Relaxed structures: CsLaSTe

In CsLaSTe, one La atom in 13 was replaced by Y or Lu. All runs used one cell of 52 atoms, in which the atoms and the lattice relaxed.

CsLaSTe (R3m), relaxed in SOGGA (VASP):
{"group": "R3m", "cell": {"a": 4.439, "c": 25.126}, "sites": [["Cs", "3a", 0, 0, 0.0004], ["La", "3a", 0, 0, 0.4867], ["S", "3a", 0, 0, 0.7666], ["Te", "3a", 0, 0, 0.2287]]}

Y substituting for La in CsLaSTe (R3m), 1 in 13, relaxed in HSE06 (our DFT code):
{"group": "R3", "cell": {"a": 16.229, "c": 25.581}, "sites": [["Cs", "3a", 0, 0, 0.3846], ["Cs", "9b", 0.0241, 0.436, 0.0514], ["Cs", "9b", 0.0509, 0.8732, 0.7187], ["Cs", "9b", 0.1017, 0.7456, 0.0508], ["Cs", "9b", 0.1798, 0.0514, 0.0516], ["La", "9b", 0.0281, 0.438, 0.5385], ["La", "9b", 0.0517, 0.8719, 0.2053], ["La", "9b", 0.1042, 0.7428, 0.5383], ["La", "9b", 0.1797, 0.0515, 0.538], ["S", "3a", 0, 0, 0.1517], ["S", "9b", 0.0258, 0.4349, 0.8181], ["S", "9b", 0.052, 0.8711, 0.4844], ["S", "9b", 0.1025, 0.7437, 0.8181], ["S", "9b", 0.1709, 0.0488, 0.8197], ["Te", "3a", 0, 0, 0.6123], ["Te", "9b", 0.0257, 0.436, 0.2794], ["Te", "9b", 0.0495, 0.8759, 0.9452], ["Te", "9b", 0.1018, 0.7424, 0.2794], ["Te", "9b", 0.1807, 0.0519, 0.2797], ["Y", "3a", 0, 0, 0.8727]]}

Y substituting for La in CsLaSTe (R3m), 1 in 13, relaxed in PBEsol (our DFT code):
{"group": "R3", "cell": {"a": 16.017, "c": 25.178}, "sites": [["Cs", "3a", 0, 0, 0.3848], ["Cs", "9b", 0.0237, 0.4359, 0.0518], ["Cs", "9b", 0.0509, 0.8733, 0.7189], ["Cs", "9b", 0.1017, 0.7457, 0.0511], ["Cs", "9b", 0.1798, 0.0514, 0.052], ["La", "9b", 0.0282, 0.438, 0.5381], ["La", "9b", 0.0516, 0.8718, 0.205], ["La", "9b", 0.1043, 0.7428, 0.5379], ["La", "9b", 0.1797, 0.0515, 0.5376], ["S", "3a", 0, 0, 0.1513], ["S", "9b", 0.0259, 0.4349, 0.8177], ["S", "9b", 0.0519, 0.871, 0.484], ["S", "9b", 0.1025, 0.7437, 0.8176], ["S", "9b", 0.1708, 0.0487, 0.8192], ["Te", "3a", 0, 0, 0.6127], ["Te", "9b", 0.0257, 0.4361, 0.2799], ["Te", "9b", 0.0495, 0.8758, 0.9458], ["Te", "9b", 0.1018, 0.7422, 0.2798], ["Te", "9b", 0.1808, 0.0518, 0.2801], ["Y", "3a", 0, 0, 0.8726]]}

Y substituting for La in CsLaSTe (R3m), 1 in 13, relaxed in r2SCAN (our DFT code):
{"group": "R3", "cell": {"a": 16.263, "c": 25.637}, "sites": [["Cs", "3a", 0, 0, 0.3851], ["Cs", "9b", 0.0235, 0.4358, 0.052], ["Cs", "9b", 0.0509, 0.8732, 0.7191], ["Cs", "9b", 0.1017, 0.7457, 0.0513], ["Cs", "9b", 0.1797, 0.0514, 0.0521], ["La", "9b", 0.0282, 0.438, 0.5385], ["La", "9b", 0.0516, 0.8719, 0.2054], ["La", "9b", 0.1043, 0.7428, 0.5383], ["La", "9b", 0.1797, 0.0515, 0.5379], ["S", "3a", 0, 0, 0.1514], ["S", "9b", 0.0258, 0.4349, 0.8177], ["S", "9b", 0.052, 0.8711, 0.484], ["S", "9b", 0.1025, 0.7437, 0.8177], ["S", "9b", 0.1707, 0.0487, 0.8194], ["Te", "3a", 0, 0, 0.6121], ["Te", "9b", 0.0257, 0.436, 0.2793], ["Te", "9b", 0.0495, 0.8759, 0.9451], ["Te", "9b", 0.1018, 0.7423, 0.2793], ["Te", "9b", 0.1807, 0.0518, 0.2796], ["Y", "3a", 0, 0, 0.8727]]}

Y substituting for La in CsLaSTe (R3m), 1 in 13, relaxed in SOGGA (VASP):
{"group": "R3", "cell": {"a": 15.937, "c": 25.132}, "sites": [["Cs", "3a", 0, 0, 0.154], ["Cs", "9b", 0.0237, 0.4359, 0.821], ["Cs", "9b", 0.0509, 0.8733, 0.4881], ["Cs", "9b", 0.1017, 0.7457, 0.8203], ["Cs", "9b", 0.1798, 0.0514, 0.8212], ["La", "9b", 0.0282, 0.438, 0.3073], ["La", "9b", 0.0516, 0.8718, 0.9742], ["La", "9b", 0.1043, 0.7428, 0.307], ["La", "9b", 0.1797, 0.0515, 0.3067], ["S", "3a", 0, 0, 0.9206], ["S", "9b", 0.0259, 0.4349, 0.587], ["S", "9b", 0.0519, 0.871, 0.2533], ["S", "9b", 0.1026, 0.7437, 0.5869], ["S", "9b", 0.1708, 0.0487, 0.5884], ["Te", "3a", 0, 0, 0.382], ["Te", "9b", 0.0257, 0.4361, 0.0492], ["Te", "9b", 0.0495, 0.8757, 0.7152], ["Te", "9b", 0.1018, 0.7422, 0.0491], ["Te", "9b", 0.1808, 0.0518, 0.0494], ["Y", "3a", 0, 0, 0.6418]]}

Lu substituting for La in CsLaSTe (R3m), 1 in 13, relaxed in HSE06 (our DFT code):
{"group": "R3", "cell": {"a": 16.211, "c": 25.581}, "sites": [["Cs", "3a", 0, 0, 0.5385], ["Cs", "9b", 0.0218, 0.5871, 0.2058], ["Cs", "9b", 0.0515, 0.1799, 0.8714], ["Cs", "9b", 0.1027, 0.357, 0.205], ["Cs", "9b", 0.1772, 0.1264, 0.2042], ["La", "9b", 0.0287, 0.5908, 0.7181], ["La", "9b", 0.0515, 0.1797, 0.3853], ["La", "9b", 0.1053, 0.3621, 0.7178], ["La", "9b", 0.1799, 0.1281, 0.7177], ["Lu", "3a", 0, 0, 0.0503], ["S", "3a", 0, 0, 0.7713], ["S", "9b", 0.0255, 0.5897, 0.4384], ["S", "9b", 0.048, 0.1681, 0.1028], ["S", "9b", 0.1012, 0.3592, 0.4384], ["S", "9b", 0.1812, 0.129, 0.4388], ["Te", "3a", 0, 0, 0.3109], ["Te", "9b", 0.0262, 0.5913, 0.977], ["Te", "9b", 0.0521, 0.181, 0.6434], ["Te", "9b", 0.1027, 0.3591, 0.977], ["Te", "9b", 0.1718, 0.1228, 0.9782]]}

Lu substituting for La in CsLaSTe (R3m), 1 in 13, relaxed in PBEsol (our DFT code):
{"group": "R3", "cell": {"a": 15.995, "c": 25.178}, "sites": [["Cs", "3a", 0, 0, 0.5383], ["Cs", "9b", 0.0214, 0.5868, 0.2056], ["Cs", "9b", 0.0515, 0.1799, 0.871], ["Cs", "9b", 0.1026, 0.3564, 0.2046], ["Cs", "9b", 0.1771, 0.1263, 0.204], ["La", "9b", 0.029, 0.5908, 0.7185], ["La", "9b", 0.0515, 0.1797, 0.3857], ["La", "9b", 0.1054, 0.3624, 0.7182], ["La", "9b", 0.1799, 0.1282, 0.718], ["Lu", "3a", 0, 0, 0.0505], ["S", "3a", 0, 0, 0.7717], ["S", "9b", 0.0255, 0.5896, 0.4389], ["S", "9b", 0.0477, 0.1672, 0.1032], ["S", "9b", 0.1012, 0.3593, 0.4388], ["S", "9b", 0.1814, 0.1293, 0.4393], ["Te", "3a", 0, 0, 0.3105], ["Te", "9b", 0.0264, 0.5915, 0.9766], ["Te", "9b", 0.052, 0.1812, 0.6429], ["Te", "9b", 0.1028, 0.3591, 0.9766], ["Te", "9b", 0.1714, 0.1226, 0.9777]]}

Lu substituting for La in CsLaSTe (R3m), 1 in 13, relaxed in r2SCAN (our DFT code):
{"group": "R3", "cell": {"a": 16.239, "c": 25.636}, "sites": [["Cs", "3a", 0, 0, 0.615], ["Cs", "9b", 0.0214, 0.5867, 0.2823], ["Cs", "9b", 0.0515, 0.1798, 0.9478], ["Cs", "9b", 0.1025, 0.3561, 0.2813], ["Cs", "9b", 0.1771, 0.1263, 0.2807], ["La", "9b", 0.029, 0.5909, 0.795], ["La", "9b", 0.0516, 0.1797, 0.4623], ["La", "9b", 0.1055, 0.3624, 0.7947], ["La", "9b", 0.1798, 0.1281, 0.7946], ["Lu", "3a", 0, 0, 0.1274], ["S", "3a", 0, 0, 0.8485], ["S", "9b", 0.0254, 0.5896, 0.5157], ["S", "9b", 0.0477, 0.1671, 0.1799], ["S", "9b", 0.1012, 0.3592, 0.5157], ["S", "9b", 0.1814, 0.1292, 0.5162], ["Te", "3a", 0, 0, 0.3881], ["Te", "9b", 0.0262, 0.5914, 0.054], ["Te", "9b", 0.052, 0.1812, 0.7203], ["Te", "9b", 0.1028, 0.3591, 0.0541], ["Te", "9b", 0.1712, 0.1224, 0.0554]]}

Lu substituting for La in CsLaSTe (R3m), 1 in 13, relaxed in SOGGA (VASP):
{"group": "R3", "cell": {"a": 15.916, "c": 25.132}, "sites": [["Cs", "3a", 0, 0, 0.3847], ["Cs", "9b", 0.0231, 0.4359, 0.0518], ["Cs", "9b", 0.0508, 0.8737, 0.7191], ["Cs", "9b", 0.1013, 0.7466, 0.0508], ["Cs", "9b", 0.18, 0.0515, 0.0521], ["La", "9b", 0.029, 0.4387, 0.5381], ["La", "9b", 0.0517, 0.8718, 0.2051], ["La", "9b", 0.1049, 0.7426, 0.5378], ["La", "9b", 0.1797, 0.0515, 0.5373], ["Lu", "3a", 0, 0, 0.8726], ["S", "3a", 0, 0, 0.1514], ["S", "9b", 0.026, 0.4345, 0.8177], ["S", "9b", 0.0521, 0.8707, 0.4839], ["S", "9b", 0.1026, 0.7437, 0.8176], ["S", "9b", 0.1675, 0.0478, 0.8198], ["Te", "3a", 0, 0, 0.6127], ["Te", "9b", 0.0258, 0.4361, 0.2799], ["Te", "9b", 0.0488, 0.8773, 0.9455], ["Te", "9b", 0.1015, 0.7418, 0.2799], ["Te", "9b", 0.1812, 0.0519, 0.2803]]}
